Crystal record: Sr2FeAs2O8 (C2/m)

The starting structure is that of Ba2CuP2O8 (C2/m), with Cu replaced by Fe, Ba replaced by Sr, and P replaced by As.

VASP relaxed the atoms and the lattice in PBE+U, with PBE PAW potentials (O, Fe_pv, As, Sr_sv), a 520 eV cutoff, Gaussian smearing of 0.05 eV, U = 5.3 eV on Fe d and 4×3×3 k-points along the computed cell's own vectors. r2SCAN was run once at that geometry, with no U, from the same starting spins. The spins are collinear and spin–orbit coupling is left out, so no moment has an orbital part. An atom's moment is the part within a sphere round it, so the atoms' moments needn't add up to the cell's. In a test, such moments on V to Ni lay typically 0.2 to 0.4 μB from measured ordered moments. In a test, a search of spin orders like the one below ended with antiparallel spins for three in four known antiferromagnets, and with parallel ones for seven in eight ferromagnets.

Computing times, on virtual CPUs of a shared Intel Xeon server
Method | k-points | Work | Runs | Total CPU time
PBE+U (VASP) | 4×3×3 | 1 cell of 26 atoms, relaxed | 7 | 26 h
r2SCAN (VASP) | 4×3×3 | 1 cell of 26 atoms, fixed geometry | 1 | 1.7 h
A total includes any relaxation, mostly from another method's geometry, and further runs for band edges, spin states, other properties or references, whose cells and meshes can differ.

The PBE+U formation energy is against the pure elements, each relaxed by the same method but with no U on Fe. It includes the fitted corrections of Wang et al. (2021) that the Materials Project uses: −0.687 eV for each O and −2.256 eV for each Fe. In a test on known compounds, such values lay typically 0.05 eV per atom from measured enthalpies, and over 0.18 in one case of ten. It doesn't show whether the crystal is stable against other compounds.

The crystal is monoclinic (C2/m). Its 26-atom cell in fractional coordinates:
a, b, c = 6.602, 8.04, 8.767 Å; α, β, γ = 106.08°, 91.52°, 72.82°
O 0.2031 0.5289 0.0843
O 0.5497 0.7182 0.1629
O 0.7969 0.4711 0.9157
O 0.4503 0.2818 0.8371
O 0.9931 0.5857 0.7037
O 0.3487 0.5519 0.3984
O 0.6513 0.4481 0.6016
O 0.0069 0.4143 0.2963
O 0.7031 0.0289 0.5843
O 0.0497 0.2182 0.6629
O 0.2969 0.9711 0.4157
O 0.9503 0.7818 0.3371
O 0.4931 0.0857 0.2037
O 0.8487 0.0519 0.8984
O 0.1513 0.9481 0.1016
O 0.5069 0.9143 0.7963
Fe 0.5 0.5 0
Fe 0 0 0.5
As 0.8647 0.4337 0.7155
As 0.1353 0.5663 0.2845
As 0.3647 0.9337 0.2155
As 0.6353 0.0663 0.7845
Sr 0.1375 0.1961 0.9707
Sr 0.8625 0.8039 0.0293
Sr 0.6375 0.6961 0.4707
Sr 0.3625 0.3039 0.5293

Spin moments in μB, in the same order of atoms:
PBE+U: 0.02 0.02 0.02 0.02 0.00 0.00 0.00 0.00 −0.02 −0.02 −0.02 −0.02 0.00 0.00 0.00 0.00 3.75 −3.75 0.00 0.00 0.00 0.00 0.00 0.00 0.00 0.00
r2SCAN: 0.05 0.05 0.05 0.05 0.00 0.00 0.00 0.00 −0.05 −0.05 −0.05 −0.05 0.00 0.00 0.00 0.00 3.66 −3.66 0.00 0.00 0.00 0.00 0.00 0.00 0.00 0.00

Property | Method and value
Net spin moment of the 26-atom cell | PBE+U gives 0.00 μB, r2SCAN gives 0.00 μB
Formation energy | PBE+U gives −2.367 eV/atom
Volume | PBE+U gives 16.40 Å³ per atom

In PBE+U the state given has antiparallel spins that cancel, and a gap at the computed k-points. Its spins started with sizes of 5 μB on Fe. The cell was doubled to hold this order. The crystal was first relaxed from a start with parallel spins, and two other patterns of signs were then tried at that geometry. The lower lay 4 meV per atom of Fe below the first state, so it was relaxed in its turn and is the one given. The first had parallel spins, with a net moment of 8.00 μB for this cell. So small a difference leaves the true order open. The relaxation kept the symmetry of the atoms and their starting spins. Any distortions of under 0.02 Å were then averaged out.